Orthorhombic In2Al3As3Bi2 from first principles

This crystal was modelled from In2Al3As3Sb2 (Imm2; itself made from AlAs by substitution) by replacing Sb by Bi.

Structure relaxed by r2SCAN in our DFT code. Also run on that structure: the hybrid HSE06 (our DFT code).

Computing times, on virtual CPUs of a shared AMD EPYC server
Method | k-points | One run
r2SCAN (our DFT code) | 7×7×7 | 3.3 min on 1 CPU
mBEEF (VASP) | 7×7×7 | not given
r2SCAN+SOC (our DFT code) | 7×7×7 | 1.9 min on 4 CPUs
HSE06 (our DFT code) | 4×4×4 | 57 s on 4 CPUs
One run is the wall time to compute the 10-atom cell from scratch, at fixed geometry with those k-points, plus any analysis of its bands, orbitals and charges, which differs between methods.

Spin-orbit coupling is left out of the properties listed below, though the crystal holds Bi. For the thermal conductivity, force constants were fitted to randomly displaced supercells, with k-meshes of their own, for the phonons' Boltzmann equation with three-phonon, four-phonon and isotope scattering. The crystal is perfect, ordered and at its 0 K volume, and conduction and scattering by electrons are left out. With r2SCAN or PBEsol, half of about 90 measured crystals came within a fifth and nine in ten within a factor of 2, not counting the softest and most anharmonic, for which no value is given. Where a gap was too narrow for Born charges, long-range dipole forces are left out, which in tests changed a value by up to about 10%. A random alloy can conduct several times less than an ordered one, and tens of times less if its masses differ widely. A learned potential lacks long-range dipole forces, and is typically 10 to 25% from DFT.

The crystal is orthorhombic (Imm2). Its primitive cell in POSCAR format:
In2Al3As3Bi2
1.0
0 -4.3078 0
-4.309 0 0
2.1545 -2.1539 -15.3479
Al As In Bi
3 3 2 2
Direct
0.3984 0.6016 0.2031
0.7915 0.2085 0.4169
0.2053 0.7947 0.5894
0.9412 0.5588 0.1177
0.7482 0.7518 0.5036
0.1633 0.3367 0.6734
0.9921 0.0079 0.0158
0.6126 0.3874 0.7748
0.345 0.155 0.3099
0.5524 0.9476 0.8953

Property | Method and value
Band gap (eV) | r2SCAN gives 0.03, HSE06 gives 0.23
Formation energy (eV/atom) | r2SCAN gives −0.274
Volume per atom (Å³) | r2SCAN gives 28.49
Mean lattice thermal conductivity at 300 K (W/(m K)) | r2SCAN gives 6.1

The r2SCAN gap is so narrow that the bands may be crossed or inverted. PBEsol in the program VASP disagrees on the mean lattice thermal conductivity at 300 K, giving 3.7 W/(m K). The machine-learned potential PET-OMat-S disagrees on the mean lattice thermal conductivity at 300 K, giving 4.1 W/(m K).

At 0 K, r2SCAN finds no imaginary vibration at the zone centre.